Relaxed structures: TiRuSi

Films of TiRuSi with (001) faces were cut to different thicknesses. Each has the bulk's composition, and bare surfaces. Indices refer to the conventional cell of the ordered crystal (Pnma). The in-plane lattice was held at the bulk's, and all atoms relaxed.

TiRuSi (Pnma), relaxed in PBE (GPAW):
{"group": "Pnma", "cell": {"a": 6.098, "b": 3.955, "c": 7.263}, "sites": [["Ru", "4c", 0.1648, 0.25, 0.5551], ["Si", "4c", 0.2239, 0.75, 0.3748], ["Ti", "4c", 0.0188, 0.25, 0.1856]]}

The (001) surface of TiRuSi (Pnma), 3.6 Å film, relaxed in PBE (GPAW):
6
Lattice="6.0983 0 0 0 3.9551 0 0 0 15.6934" pbc="T T F"
Si 1.204 2.966 6.671
Ti 3.379 0.989 6.767
Ru 4.915 2.966 7.685
Ru 1.183 0.989 8.009
Ti 2.72 2.966 8.926
Si 4.895 0.989 9.022

The (001) surface of TiRuSi (Pnma), 7.2 Å film, relaxed in PBE (GPAW):
12
Lattice="6.0983 0 0 0 3.9551 0 0 0 19.3139" pbc="T T F"
Ti 3.233 0.989 6.796
Si 1.383 2.966 6.978
Ru 4.968 2.966 7.554
Ru 0.969 0.989 8.165
Si 4.754 0.989 8.88
Ti 2.987 2.966 9.192
Ti 6.037 2.966 10.122
Si 1.705 0.989 10.434
Ru 4.018 0.989 11.149
Ru 1.919 2.966 11.76
Si 4.432 2.966 12.336
Ti 0.184 0.989 12.518

The (001) surface of TiRuSi (Pnma), 10.9 Å film, relaxed in PBE (GPAW):
18
Lattice="6.0983 0 0 0 3.9551 0 0 0 22.9343" pbc="T T F"
Ti 3.294 0.989 6.758
Si 1.446 2.966 6.989
Ru 4.993 2.966 7.51
Ru 1.039 0.989 8.154
Si 4.843 0.989 8.848
Ti 3.038 2.966 9.218
Ti 5.99 2.966 10.216
Si 1.675 0.989 10.499
Ru 4.04 0.989 11.079
Ru 2.058 2.966 11.855
Si 4.423 2.966 12.436
Ti 0.108 0.989 12.718
Ti 3.061 0.989 13.716
Si 1.255 2.966 14.086
Ru 5.059 2.966 14.78
Ru 1.106 0.989 15.425
Si 4.652 0.989 15.946
Ti 2.805 2.966 16.177

The (001) surface of TiRuSi (Pnma), 14.5 Å film, relaxed in PBE (GPAW):
24
Lattice="6.0983 0 0 0 3.9551 0 0 0 26.5548" pbc="T T F"
Ti 3.24 0.989 6.749
Si 1.399 2.966 6.982
Ru 4.957 2.966 7.499
Ru 0.998 0.989 8.157
Si 4.801 0.989 8.834
Ti 3.005 2.966 9.202
Ti 5.989 2.966 10.165
Si 1.659 0.989 10.496
Ru 4.005 0.989 11.065
Ru 2.001 2.966 11.845
Si 4.398 2.966 12.376
Ti 0.139 0.989 12.775
Ti 3.188 0.989 13.78
Si 1.349 2.966 14.179
Ru 5.05 2.966 14.71
Ru 0.956 0.989 15.49
Si 4.708 0.989 16.059
Ti 2.94 2.966 16.389
Ti 6.055 2.966 17.353
Si 1.752 0.989 17.721
Ru 4.047 0.989 18.397
Ru 1.908 2.966 19.055
Si 4.448 2.966 19.573
Ti 0.19 0.989 19.806
